Crystal record: Mg3ZnLa4Sn4 (C2/m)

Mg3ZnLa4Sn4 was built from MgLaSn (I4/mmm) by replacing 25% of the Mg by Zn in an ordered pattern.

Structure relaxed by r2SCAN in our DFT code. Relaxed separately: PBEsol (our DFT code) and the machine-learned potential PET-OMat-S.

Computing times, on virtual CPUs of a shared AMD EPYC server
Method | k-points | One run
r2SCAN (our DFT code) | 5×5×5 | 2.2 min on 1 CPU
PBEsol (our DFT code) | 5×5×5 | 85 s on 1 CPU
r2SCAN+SOC (our DFT code) | 5×5×5 | 76 s on 4 CPUs
PET-OMat-S | n/a | under 1 s on 1 CPU
One run is the wall time to compute the 12-atom cell from scratch, at fixed geometry with those k-points, plus any analysis of its bands, orbitals and charges, which differs between methods.

The density of states is a broadened average over interpolated bands, and can be 20% or more from the value at the Fermi level itself.

Monoclinic, C2/m (No. 12), with a = 6.448 Å, b = 16.385 Å, c = 6.445 Å, β = 90.1°
Zn 2d (0, 1/2, 1/2)
Mg 2a (0, 0, 0), 2b (0, 1/2, 0), 2c (0, 0, 1/2)
Sn 8j (0.254, 0.3713, 0.248)
La 8j (0.256, 0.1629, 0.254)

Property | r2SCAN | PBEsol | PET-OMat-S
Formation energy (eV/atom) | −0.670 | −0.610 | −0.597
Volume per atom (Å³) | 28.37 | 27.27 | 28.44
Bulk modulus (GPa) | 54 | 56 | 50
Density of states within 0.4 eV of E_F (states/eV per atom) | 0.45 | 0.54 | n/a
Shear modulus (GPa) | 34 | 34 | 31
Debye temperature from elasticity (K) | 265 | 263 | 254

It has no band gap in r2SCAN, and the states at the Fermi level are mainly La d and Sn p. PBEsol in the program GPAW has no result, as it didn't converge within the allowed steps.

At 0 K, PBEsol finds no imaginary vibration at the zone centre. Its r2SCAN energy of mixing from MgLaSn and ZnLaSn in the I4/mmm structure is +4 meV/atom.